Computed properties of TaMo2N3 (Pmm2)

The starting structure is that of MoN (P-6m2), with 1/3 of the Mo replaced by Ta in one ordered arrangement.

Method
The geometry is from PBE (VASP, 520 eV cutoff) under symmetry constraints. Values from the machine-learned potential MACE-MPA-0 follow a separate relaxation.

Computing times, on virtual CPUs of a shared server
Method | k-points | One run
PBE (VASP) | 11×4×6 | 3 min on 2 CPUs
SCAN (VASP) | 11×4×6 | 2.7 min on 8 CPUs
MACE-MPA-0 | n/a | under 1 s on 1 CPU
One run is the wall time to compute the 12-atom cell from scratch, at fixed geometry with those k-points, plus any analysis of its bands, orbitals and charges, which differs between methods.

The density of states is a broadened average over interpolated bands, and can be 20% or more from the value at the Fermi level itself.

Structure
The crystal is orthorhombic (Pmm2). Its primitive cell in POSCAR format:
TaMo2N3
1.0
2.9025 0 0
0 8.6043 0
0 0 5.0287
N Mo Ta
6 4 2
Direct
0.5 0.8319 0.8351
0.5 0.1681 0.8351
0.5 0.5 0.8302
0 0.8321 0.3337
0 0.1679 0.3337
0 0.5 0.3381
0 0.6661 0.9973
0 0 0.988
0 0.3339 0.9973
0.5 0 0.5098
0.5 0.6688 0.5009
0.5 0.3312 0.5009

Properties
Property | PBE | MACE-MPA-0
Formation energy (eV/atom) | −0.604 | −0.597
Bulk modulus (GPa) | 337 | 408
Density of states within 0.4 eV of E_F (states/eV per atom) | 0.44 | n/a
Shear modulus (GPa) | 174 | 169

Stability
At 0 K, PBE finds no imaginary vibration at the zone centre.